Relaxed structures: NiCu6Zn

In NiCu6Zn, one Cu atom in 24 (site 1 of 2) was replaced by Li, Ag or Pt. All runs used one cell of 32 atoms, in which the atoms and the lattice relaxed.

NiCu6Zn (P4/mmm), relaxed in HSE06:
{"group": "P4/mmm", "cell": {"a": 5.159, "c": 3.596}, "sites": [["Cu", "2f", 0, 0.5, 0], ["Cu", "4k", 0.2456, 0.2456, 0.5], ["Ni", "1a", 0, 0, 0], ["Zn", "1c", 0.5, 0.5, 0]]}

Li substituting for Cu (site 1 of 2) in NiCu6Zn (P4/mmm), 1 in 24, relaxed in r2SCAN:
{"group": "Fmmm", "cell": {"a": 10.16, "b": 10.166, "c": 14.268}, "sites": [["Cu", "4b", 0, 0, 0.5], ["Cu", "8e", 0.25, 0.25, 0], ["Cu", "8f", 0.25, 0.25, 0.25], ["Cu", "8i", 0, 0, 0.2485], ["Cu", "32p", 0.1229, 0.1263, 0.3747], ["Cu", "32p", 0.1236, 0.1277, 0.125], ["Li", "4a", 0, 0, 0], ["Ni", "8c", 0, 0.25, 0.25], ["Ni", "8h", 0, 0.248, 0.5], ["Zn", "8d", 0.25, 0, 0.25], ["Zn", "8g", 0.2493, 0, 0.5]]}

Li substituting for Cu (site 1 of 2) in NiCu6Zn (P4/mmm), 1 in 24, relaxed in PBEsol:
{"group": "Fmmm", "cell": {"a": 10.121, "b": 10.128, "c": 14.229}, "sites": [["Cu", "4b", 0, 0, 0.5], ["Cu", "8e", 0.25, 0.25, 0], ["Cu", "8f", 0.25, 0.25, 0.25], ["Cu", "8i", 0, 0, 0.2486], ["Cu", "32p", 0.123, 0.1263, 0.3747], ["Cu", "32p", 0.1236, 0.1276, 0.125], ["Li", "4a", 0, 0, 0], ["Ni", "8c", 0, 0.25, 0.25], ["Ni", "8h", 0, 0.2481, 0.5], ["Zn", "8d", 0.25, 0, 0.25], ["Zn", "8g", 0.2495, 0, 0.5]]}

Li substituting for Cu (site 1 of 2) in NiCu6Zn (P4/mmm), 1 in 24, relaxed in HSE06:
{"group": "Fmmm", "cell": {"a": 10.317, "b": 10.325, "c": 14.396}, "sites": [["Cu", "4b", 0, 0, 0.5], ["Cu", "8e", 0.25, 0.25, 0], ["Cu", "8f", 0.25, 0.25, 0.25], ["Cu", "8i", 0, 0, 0.2486], ["Cu", "32p", 0.1268, 0.1225, 0.3747], ["Cu", "32p", 0.128, 0.1233, 0.125], ["Li", "4a", 0, 0, 0], ["Ni", "8d", 0.25, 0, 0.25], ["Ni", "8g", 0.2481, 0, 0.5], ["Zn", "8c", 0, 0.25, 0.25], ["Zn", "8h", 0, 0.2485, 0.5]]}

Ag substituting for Cu (site 1 of 2) in NiCu6Zn (P4/mmm), 1 in 24, relaxed in r2SCAN:
{"group": "Fmmm", "cell": {"a": 10.205, "b": 10.225, "c": 14.347}, "sites": [["Ag", "4a", 0, 0, 0], ["Cu", "4b", 0, 0, 0.5], ["Cu", "8e", 0.25, 0.25, 0], ["Cu", "8f", 0.25, 0.25, 0.25], ["Cu", "8i", 0, 0, 0.2484], ["Cu", "32p", 0.1225, 0.1259, 0.374], ["Cu", "32p", 0.1259, 0.1304, 0.1272], ["Ni", "8c", 0, 0.25, 0.25], ["Ni", "8h", 0, 0.2434, 0.5], ["Zn", "8d", 0.25, 0, 0.25], ["Zn", "8g", 0.2442, 0, 0.5]]}

Ag substituting for Cu (site 1 of 2) in NiCu6Zn (P4/mmm), 1 in 24, relaxed in PBEsol:
{"group": "Fmmm", "cell": {"a": 10.164, "b": 10.183, "c": 14.306}, "sites": [["Ag", "4a", 0, 0, 0], ["Cu", "4b", 0, 0, 0.5], ["Cu", "8e", 0.25, 0.25, 0], ["Cu", "8f", 0.25, 0.25, 0.25], ["Cu", "8i", 0, 0, 0.2485], ["Cu", "32p", 0.1226, 0.1259, 0.374], ["Cu", "32p", 0.1258, 0.1301, 0.1271], ["Ni", "8c", 0, 0.25, 0.25], ["Ni", "8h", 0, 0.2439, 0.5], ["Zn", "8d", 0.25, 0, 0.25], ["Zn", "8g", 0.2445, 0, 0.5]]}

Ag substituting for Cu (site 1 of 2) in NiCu6Zn (P4/mmm), 1 in 24, relaxed in HSE06:
{"group": "Fmmm", "cell": {"a": 10.366, "b": 10.386, "c": 14.454}, "sites": [["Ag", "4a", 0, 0, 0], ["Cu", "4b", 0, 0, 0.5], ["Cu", "8e", 0.25, 0.25, 0], ["Cu", "8f", 0.25, 0.25, 0.25], ["Cu", "8i", 0, 0, 0.2484], ["Cu", "32p", 0.1222, 0.1263, 0.374], ["Cu", "32p", 0.1253, 0.1306, 0.1271], ["Ni", "8c", 0, 0.25, 0.25], ["Ni", "8h", 0, 0.2438, 0.5], ["Zn", "8d", 0.25, 0, 0.25], ["Zn", "8g", 0.2446, 0, 0.5]]}

Pt substituting for Cu (site 1 of 2) in NiCu6Zn (P4/mmm), 1 in 24, relaxed in r2SCAN:
{"group": "Fmmm", "cell": {"a": 10.191, "b": 10.221, "c": 14.316}, "sites": [["Cu", "4b", 0, 0, 0.5], ["Cu", "8e", 0.25, 0.25, 0], ["Cu", "8f", 0.25, 0.25, 0.25], ["Cu", "8i", 0, 0, 0.2499], ["Cu", "32p", 0.1227, 0.1267, 0.3745], ["Cu", "32p", 0.1252, 0.1291, 0.127], ["Ni", "8c", 0, 0.25, 0.25], ["Ni", "8h", 0, 0.2466, 0.5], ["Pt", "4a", 0, 0, 0], ["Zn", "8d", 0.25, 0, 0.25], ["Zn", "8g", 0.2463, 0, 0.5]]}

Pt substituting for Cu (site 1 of 2) in NiCu6Zn (P4/mmm), 1 in 24, relaxed in PBEsol:
{"group": "Fmmm", "cell": {"a": 10.153, "b": 10.179, "c": 14.276}, "sites": [["Cu", "4b", 0, 0, 0.5], ["Cu", "8e", 0.25, 0.25, 0], ["Cu", "8f", 0.25, 0.25, 0.25], ["Cu", "8i", 0, 0, 0.2498], ["Cu", "32p", 0.1227, 0.1266, 0.3745], ["Cu", "32p", 0.1252, 0.1289, 0.1269], ["Ni", "8c", 0, 0.25, 0.25], ["Ni", "8h", 0, 0.2468, 0.5], ["Pt", "4a", 0, 0, 0], ["Zn", "8d", 0.25, 0, 0.25], ["Zn", "8g", 0.2462, 0, 0.5]]}

Pt substituting for Cu (site 1 of 2) in NiCu6Zn (P4/mmm), 1 in 24, relaxed in HSE06:
{"group": "Fmmm", "cell": {"a": 10.317, "b": 10.361, "c": 14.471}, "sites": [["Cu", "4b", 0, 0, 0.5], ["Cu", "8e", 0.25, 0.25, 0], ["Cu", "8f", 0.25, 0.25, 0.25], ["Cu", "8i", 0, 0, 0.25], ["Cu", "32p", 0.1224, 0.1272, 0.3747], ["Cu", "32p", 0.1243, 0.1289, 0.1266], ["Ni", "8c", 0, 0.25, 0.25], ["Ni", "8h", 0, 0.2472, 0.5], ["Pt", "4a", 0, 0, 0], ["Zn", "8d", 0.25, 0, 0.25], ["Zn", "8g", 0.2478, 0, 0.5]]}
